NbMoTi2O8 (C222)

NbMoTi2O8 was built from NbWTi2O8 (C222; itself made from TiO2 by substitution) by replacing W by Mo.

The geometry is from r2SCAN (VASP, 520 eV cutoff) under symmetry constraints. Single-point runs followed with LAK (VASP). Values from PBEsol (VASP) and the machine-learned potential MACE-MPA-0 follow a separate relaxation.

Computing times, on virtual CPUs of a shared Intel Xeon server
Method | k-points | One run
r2SCAN (VASP) | 7×7×6 | 2.5 min on 16 CPUs
PBEsol (VASP) | 7×7×6 | 3.5 min on 6 CPUs
LAK (VASP) | 7×7×6 | 7.4 min on 6 CPUs
MACE-MPA-0 | n/a | under 1 s on 1 CPU
One run is the wall time to compute the 12-atom cell from scratch, at fixed geometry with those k-points, plus any analysis of its bands, orbitals and charges, which differs between methods.

r2SCAN tends to overstate a metal's moments. r2SCAN often misses the gap of magnetic compounds like this one. The density of states is a broadened average over interpolated bands, and can be 20% or more from the value at the Fermi level itself. The spins were started parallel, and another order may lie lower. A review of the runs doubts the spin moment per atom, density of states and formation energy from PBEsol (CP2K), as the run may have ended in a false, metastable or unconverged electronic or spin state.

data_NbMoTi2O8
_symmetry_space_group_name_H-M 'C222'
_symmetry_Int_Tables_number 21
_cell_length_a 5.493
_cell_length_b 9.792
_cell_length_c 5.497
_cell_angle_alpha 90
_cell_angle_beta 90
_cell_angle_gamma 90
loop_
_atom_site_label
_atom_site_fract_x
_atom_site_fract_y
_atom_site_fract_z
O1 0 0.2909 0.5
O2 0.2558 0.0475 0.7435
O3 0 0.2147 0
Ti1 0.25 0.75 0.2434
Nb1 0 0.5 0.5
Mo1 0 0 0

Property | r2SCAN | PBEsol | MACE-MPA-0 | LAK
Formation energy (eV/atom) | −2.877 | −2.671 | n/a | n/a
Spin moment per atom (μB) | 0.25 | 0.21 | n/a | 0.25
Volume per atom (Å³) | 12.32 | 12.00 | 12.98 | n/a
Density of states within 0.4 eV of E_F (states/eV per atom) | 0.23 | 0.45 | n/a | 0.19

It has no band gap in r2SCAN, and the states at the Fermi level are mainly Mo d and Ti d. Local-orbital PBEsol in the program CP2K disagrees on the density of states within 0.4 eV of E_F, giving 0.69 states/eV per atom.

At 0 K, MACE-MPA-0 finds it unstable, with imaginary vibration at the zone centre (down to 116i cm⁻¹).